Monoclinic CrTi2HfC2N2 from first principles

This crystal was built from CrTi2HfN4 (Cm; itself made from TiN by substitution) by making a 2 + 2 superlattice of N and C (001) planes (on the ordered crystal's own axes).

How was it computed?
VASP relaxed the cell in PBEsol, with PBE PAW potentials (C, N, Ti_sv, Cr_pv, Hf_pv), a 520 eV cutoff, Gaussian smearing of 0.1 eV. That geometry also served for r2SCAN (VASP) and MS-B86bl (VASP). A copy was also relaxed with the machine-learned potential MACE-MPA-0.

Computing times, on virtual CPUs of a shared Intel Xeon server
Method | k-points | One run
PBEsol (VASP) | 11×11×7 | not given
r2SCAN (VASP) | 11×11×7 | not given
MS-B86bl (VASP) | 11×11×7 | not given
HSE06 (VASP) | 6×6×4 | not given
MACE-MPA-0 | n/a | under 1 s on 1 CPU
PBEsol+DMFT (w2dynamics) | 12×12×6 | 21 min on 8 CPUs
One run is the wall time to compute the 8-atom cell from scratch, at fixed geometry with those k-points, plus any analysis of its bands, orbitals and charges, which differs between methods. DMFT's k-points and times are for primitive cells, which can have fewer atoms, and one run covers its bands and all the iterations of its loop.

The formation energy's elemental references include diamond-cubic C. MS-B86bl is a meta-GGA “made simple”, meant for molecules on metals. The density of states is a broadened average over interpolated bands, and can be 20% or more from the value at the Fermi level itself. The spins were started parallel, and another order may lie lower.

Where are the atoms?
The crystal is monoclinic (Cm). Its primitive cell in extended XYZ format, in Å:
8
Lattice="3.0685 0 0 -1.5342 5.0035 0.0257 0 0.9547 5.1783" pbc="T T T"
C 0 1.744 3.189
C 0 4.664 4.573
N 1.534 1.368 0.712
N 1.534 4.098 1.91
Ti 1.534 4.989 0.085
Ti 0 2.707 1.282
Cr 1.534 0.561 2.623
Hf 1.534 3.227 3.852

What does the calculation predict?
Property | Method and value
Formation energy (eV/atom) | PBEsol gives −1.142, MACE-MPA-0 gives −1.063
Spin moment per atom (μB) | PBEsol gives 0.24, r2SCAN gives 0.28, MS-B86bl gives 0.28
Volume per atom (Å³) | PBEsol gives 9.93, MACE-MPA-0 gives 10.03
Bulk modulus (GPa) | MACE-MPA-0 gives 235
Density of states within 0.4 eV of E_F (states/eV per atom) | PBEsol gives 0.35, r2SCAN gives 0.21, MS-B86bl gives 0.22

It has no band gap in PBEsol, and the states at the Fermi level are mainly Cr d and Ti d. Dynamical mean-field theory (PBEsol+DMFT in w2dynamics; U = 5.7 eV and J = 0.7 eV on Cr d; U = 4.6 eV and J = 0.57 eV on Ti d; a static U of 6 eV on N p) describes the paramagnet at 600 K. Such results depend on U and J, and some true Mott insulators stay metals. The paramagnet is a bad metal, in which d electrons of Cr scatter too strongly to form quasiparticles, so it has no mass enhancement. It has unscreened d moments of up to 1.7 μB.

What is known of its stability?
At 0 K, MACE-MPA-0 finds no imaginary vibration in a supercell of 64 atoms.